Monoclinic Ti2ZnBr4 from first principles

This crystal was derived from Ti2HgBr4 (C2/m) by replacing Hg by Zn.

How was it computed?
We optimised the atoms and lattice with plane-wave r2SCAN+rVV10 in VASP, keeping the symmetry. We then ran the hybrid HSE06 (VASP) on the result.

Computing times, on virtual CPUs of a shared Intel Xeon server
Method | k-points | One run
r2SCAN+rVV10 (VASP) | 7×4×7 | not given
TM (VASP) | 7×4×7 | not given
HSE12s (VASP) | 4×2×4 | not given
HSE06 (VASP) | 4×2×4 | not given
PBEsol+DMFT (w2dynamics) | 10×6×10 | 13 min on 8 CPUs
One run is the wall time to compute the 7-atom cell from scratch, at fixed geometry with those k-points, plus any analysis of its bands, orbitals and charges, which differs between methods. DMFT's k-points and times are for primitive cells, which can have fewer atoms, and one run covers its bands and all the iterations of its loop.

The formation energy's elemental references include the Br2 molecule.

Where are the atoms?
The crystal is monoclinic, C2/m (No. 12), with a = 18.208 Å, b = 3.388 Å, c = 6.158 Å, β = 92.1°. Its sites are Ti 4i (0.2520, 0, 0.312); Br 4i (0.1447, 0, 0.574), 4i (0.6719, 0, 0.077); Zn 2a (0, 0, 0).

What does the calculation predict?
Property | Method and value
Band gap (eV) | r2SCAN+rVV10 gives 0.24, HSE06 gives 0.55
Formation energy (eV/atom) | r2SCAN+rVV10 gives −1.100
Volume per atom (Å³) | r2SCAN+rVV10 gives 27.12

Dynamical mean-field theory (PBEsol+DMFT in w2dynamics; U = 4.6 eV and J = 0.57 eV on Ti d; a static U of 3 eV on Br p) describes the paramagnet at 600 K. Such results depend on U and J, and some true Mott insulators stay metals. The paramagnet is a semimetal, or has a gap too narrow to survive at this temperature. It has no large unscreened d moment.